Relaxed structures: Na3CoO2

Films of Na3CoO2 with (100) faces were cut to different thicknesses. Each has the bulk's composition, and bare surfaces. The in-plane lattice was held at the bulk's, and all atoms relaxed.

Na3CoO2 (P42/mnm), spin-polarized, relaxed in HSE06:
{"group": "P4_2/mnm", "cell": {"a": 9.363, "c": 4.623}, "sites": [["Co", "4g", 0.176, 0.824, 0], ["Na", "4f", 0.1429, 0.1429, 0], ["Na", "8i", 0.0254, 0.6566, 0.5], ["O", "8i", 0.0396, 0.696, 0]]}

Na3CoO2 (P42/mnm), spin-polarized, relaxed in PBEsol:
{"group": "P4_2/mnm", "cell": {"a": 9.261, "c": 4.653}, "sites": [["Co", "4g", 0.181, 0.819, 0], ["Na", "4f", 0.1363, 0.1363, 0], ["Na", "8i", 0.03, 0.6622, 0.5], ["O", "8i", 0.0439, 0.6925, 0]]}

Na3CoO2 (P42/mnm), spin-polarized, relaxed in r2SCAN:
{"group": "P4_2/mnm", "cell": {"a": 9.282, "c": 4.628}, "sites": [["Co", "4g", 0.1792, 0.8208, 0], ["Na", "4f", 0.1395, 0.1395, 0], ["Na", "8i", 0.0284, 0.6592, 0.5], ["O", "8i", 0.0418, 0.6934, 0]]}

The (100) surface of Na3CoO2 (P42/mnm), 4.6 Å film, spin-polarized, relaxed in HSE06:
12
Lattice="9.3624 0 0 0 4.6236 0 0 0 17.0746" pbc="T T F"
Na 3.05 2.312 6.457
O 2.775 0 6.891
Na 4.934 0 7.35
O 5.142 2.312 7.599
Na 8.252 0 7.842
Co 1.724 0 8.265
Co 6.405 2.312 8.81
Na 3.571 2.312 9.232
O 0.461 0 9.476
Na 0.253 2.312 9.725
O 7.456 2.312 10.184
Na 7.731 0 10.617

The (100) surface of Na3CoO2 (P42/mnm), 4.6 Å film, spin-polarized, relaxed in PBEsol:
12
Lattice="9.2607 0 0 0 4.6532 0 0 0 17.0746" pbc="T T F"
Na 2.952 2.327 6.566
O 2.737 0 6.921
Na 4.898 0 7.46
O 5.075 2.327 7.617
Na 8.205 0 7.7
Co 1.729 0 8.303
Co 6.359 2.327 8.772
Na 3.574 2.327 9.375
O 0.445 0 9.458
Na 0.268 2.327 9.615
O 7.367 2.327 10.153
Na 7.582 0 10.508

The (100) surface of Na3CoO2 (P42/mnm), 4.6 Å film, spin-polarized, relaxed in r2SCAN:
12
Lattice="9.283 0 0 0 4.6271 0 0 0 17.0746" pbc="T T F"
Na 2.993 2.314 6.505
O 2.745 0 6.899
Na 4.904 0 7.39
O 5.08 2.314 7.606
Na 8.207 0 7.768
Co 1.728 0 8.292
Co 6.37 2.314 8.783
Na 3.565 2.314 9.307
O 0.439 0 9.469
Na 0.262 2.314 9.685
O 7.387 2.314 10.175
Na 7.635 0 10.569

The (100) surface of Na3CoO2 (P42/mnm), 9.3 Å film, spin-polarized, relaxed in HSE06:
24
Lattice="9.3624 0 0 0 4.6236 0 0 0 21.7049" pbc="T T F"
Na 3.118 2.312 6.401
O 2.816 0 6.627
Na 4.742 0 7.671
Na 7.99 0 7.662
Co 1.599 0 7.856
O 5.052 2.312 7.941
O 0.31 0 9.064
Co 6.338 2.312 9.114
Na 0.238 2.312 9.409
Na 3.316 2.312 9.483
O 7.485 2.312 10.444
Na 7.882 0 10.647
Na 1.481 0 11.058
O 1.878 2.312 11.261
Na 6.046 2.312 12.222
Na 9.125 2.312 12.296
O 9.052 0 12.641
Co 3.025 2.312 12.591
Co 7.763 0 13.849
O 4.31 2.312 13.764
Na 1.373 0 14.043
Na 4.621 0 14.034
O 6.547 0 15.078
Na 6.245 2.312 15.304

The (100) surface of Na3CoO2 (P42/mnm), 9.3 Å film, spin-polarized, relaxed in PBEsol:
24
Lattice="9.2607 0 0 0 4.6532 0 0 0 21.7049" pbc="T T F"
Na 3.052 2.327 6.523
O 2.811 0 6.702
Na 7.996 0 7.615
Na 4.749 0 7.791
O 5.013 2.327 7.936
Co 1.659 0 7.958
O 0.369 0 9.124
Co 6.31 2.327 9.062
Na 0.29 2.327 9.381
Na 3.349 2.327 9.594
O 7.438 2.327 10.374
Na 7.737 0 10.589
Na 1.524 0 11.116
O 1.823 2.327 11.331
Na 5.912 2.327 12.111
Na 8.97 2.327 12.324
O 8.891 0 12.581
Co 2.951 2.327 12.643
Co 7.602 0 13.747
O 4.247 2.327 13.769
Na 4.511 0 13.914
Na 1.265 0 14.09
O 6.45 0 15.003
Na 6.209 2.327 15.182

The (100) surface of Na3CoO2 (P42/mnm), 9.3 Å film, spin-polarized, relaxed in r2SCAN:
24
Lattice="9.283 0 0 0 4.6271 0 0 0 21.7049" pbc="T T F"
Na 3.1 2.314 6.442
O 2.817 0 6.653
Na 7.982 0 7.624
Na 4.733 0 7.735
Co 1.632 0 7.903
O 5.015 2.314 7.936
O 0.338 0 9.098
Co 6.308 2.314 9.093
Na 0.271 2.314 9.411
Na 3.311 2.314 9.527
O 7.444 2.314 10.426
Na 7.797 0 10.608
Na 1.486 0 11.097
O 1.839 2.314 11.279
Na 5.972 2.314 12.178
Na 9.012 2.314 12.294
O 8.945 0 12.607
Co 2.975 2.314 12.612
Co 7.651 0 13.802
O 4.268 2.314 13.769
Na 4.55 0 13.97
Na 1.301 0 14.081
O 6.466 0 15.052
Na 6.183 2.314 15.263

The (100) surface of Na3CoO2 (P42/mnm), 13.9 Å film, spin-polarized, relaxed in HSE06:
36
Lattice="9.3624 0 0 0 4.6236 0 0 0 26.3353" pbc="T T F"
Na 3.151 2.312 6.356
O 2.851 0 6.599
Na 4.782 0 7.635
Na 8.032 0 7.629
Co 1.63 0 7.825
O 5.099 2.312 7.902
O 0.347 0 9.04
Co 6.38 2.312 9.08
Na 0.275 2.312 9.378
Na 3.333 2.312 9.411
O 7.522 2.312 10.419
Na 7.931 0 10.618
Na 1.512 0 11.059
O 1.877 2.312 11.186
Na 6.04 2.312 12.135
Na 9.171 2.312 12.284
Co 3.078 2.312 12.463
O 9.04 0 12.67
O 4.358 2.312 13.666
Co 7.759 0 13.872
Na 4.49 0 14.051
Na 1.359 0 14.2
O 6.558 0 15.149
Na 6.193 2.312 15.277
Na 3.25 2.312 15.717
O 2.841 0 15.916
Na 8.014 0 16.924
Na 4.956 0 16.957
Co 1.699 0 17.255
O 5.028 2.312 17.296
O 0.418 0 18.434
Co 6.312 2.312 18.51
Na 0.101 2.312 18.7
Na 3.351 2.312 18.707
O 7.532 2.312 19.737
Na 7.832 0 19.979

The (100) surface of Na3CoO2 (P42/mnm), 13.9 Å film, spin-polarized, relaxed in PBEsol:
36
Lattice="9.2607 0 0 0 4.6532 0 0 0 26.3353" pbc="T T F"
Na 3.078 2.327 6.515
O 2.839 0 6.71
Na 8.023 0 7.61
Na 4.778 0 7.798
O 5.052 2.327 7.937
Co 1.676 0 7.957
O 0.389 0 9.128
Co 6.338 2.327 9.073
Na 0.304 2.327 9.379
Na 3.354 2.327 9.561
O 7.456 2.327 10.398
Na 7.775 0 10.596
Na 1.536 0 11.141
O 1.8 2.327 11.276
Na 5.899 2.327 12.085
Na 9.001 2.327 12.353
Co 2.977 2.327 12.536
O 8.885 0 12.637
O 4.254 2.327 13.698
Co 7.607 0 13.799
Na 4.371 0 13.982
Na 1.269 0 14.25
O 6.431 0 15.059
Na 6.166 2.327 15.195
Na 3.145 2.327 15.739
O 2.826 0 15.938
Na 7.984 0 16.775
Na 4.935 0 16.956
O 5.02 2.327 17.207
Co 1.708 0 17.262
O 0.421 0 18.399
Co 6.306 2.327 18.378
Na 0.148 2.327 18.538
Na 3.393 2.327 18.725
O 7.469 2.327 19.625
Na 7.708 0 19.821

The (100) surface of Na3CoO2 (P42/mnm), 13.9 Å film, spin-polarized, relaxed in r2SCAN:
36
Lattice="9.283 0 0 0 4.6271 0 0 0 26.3353" pbc="T T F"
Na 3.131 2.314 6.413
O 2.846 0 6.64
Na 8.009 0 7.605
Na 4.764 0 7.72
Co 1.652 0 7.883
O 5.056 2.314 7.912
O 0.361 0 9.082
Co 6.34 2.314 9.08
Na 0.288 2.314 9.39
Na 3.315 2.314 9.467
O 7.468 2.314 10.424
Na 7.836 0 10.601
Na 1.506 0 11.099
O 1.825 2.314 11.217
Na 5.951 2.314 12.117
Na 9.053 2.314 12.302
Co 3.016 2.314 12.495
O 8.939 0 12.648
O 4.298 2.314 13.687
Co 7.657 0 13.84
Na 4.412 0 14.033
Na 1.31 0 14.218
O 6.466 0 15.118
Na 6.147 2.314 15.237
Na 3.195 2.314 15.735
O 2.827 0 15.911
Na 4.929 0 16.946
Na 7.957 0 16.868
Co 1.699 0 17.256
O 5.002 2.314 17.253
O 0.414 0 18.423
Co 6.294 2.314 18.452
Na 0.123 2.314 18.616
Na 3.367 2.314 18.731
O 7.488 2.314 19.695
Na 7.772 0 19.923
